V2CoGa (Immm)

The starting structure is a calculated one from the Alexandria database (agm005726295).

How was it computed?
We optimised the atoms and lattice with plane-wave r2SCAN in VASP, keeping the symmetry. For comparison we relaxed it with PBEsol (GPAW), the machine-learned potential MACE-MPA-0 and vdW-DF2 (VASP).

Computing times, on virtual CPUs of a shared Intel Xeon server
Method | k-points | One run
r2SCAN (VASP) | 14×14×14 | not given
r2SCAN (GPAW) | 14×14×14 | 9.4 min on 4 CPUs
PBEsol (GPAW) | 14×14×14 | 2.3 min on 6 CPUs
vdW-DF2 (VASP) | 14×14×14 | not given
LAK (VASP) | 14×14×14 | not given
MACE-MPA-0 | n/a | under 1 s on 1 CPU
One run is the wall time to compute the 4-atom cell from scratch, at fixed geometry with those k-points, plus any analysis of its bands, orbitals and charges, which differs between methods.

The properties listed below are for a state with no moment on Co. The Fermi velocity is from interpolated bands, which at times puts it 10 to 20% too low. vdW-DF2 is the second nonlocal van der Waals functional, made for molecules. The density of states is a broadened average over interpolated bands, and can be 20% or more from the value at the Fermi level itself. The k-mesh alone can make changes of about 3% in the density of states, so its trend here is hardly resolved.

Where are the atoms?
The crystal is orthorhombic (Immm). Its primitive cell in POSCAR format:
V2CoGa
1.0
0 0 3.0023
0 3.9278 0
-4.1846 -1.9639 -1.5011
V Co Ga
2 1 1
Direct
0.76 0.76 0.5199
0.24 0.24 0.4801
0.5 0 0
0 0.5 0

What does the calculation predict?
Property | Method and value
Formation energy (eV/atom) | r2SCAN gives −0.204, PBEsol gives −0.257, MACE-MPA-0 gives −0.241, vdW-DF2 gives −0.115
Volume per atom (Å³) | r2SCAN gives 12.34, PBEsol gives 12.26, MACE-MPA-0 gives 12.72, vdW-DF2 gives 13.36
Bulk modulus (GPa) | MACE-MPA-0 gives 172
Density of states at E_F (states/eV per atom) | r2SCAN gives 0.91, PBEsol gives 0.89, vdW-DF2 gives 1.10
Highest phonon at Γ (cm⁻¹) | MACE-MPA-0 gives 275, vdW-DF2 gives 272
Mean Fermi velocity (10⁵ m/s) | r2SCAN gives 2.6, PBEsol gives 2.5, vdW-DF2 gives 2.3

It has no band gap in r2SCAN, and the states at the Fermi level are mainly V d and Co d.

What is known of its stability?
At 0 K, vdW-DF2 finds no imaginary vibration at the zone centre.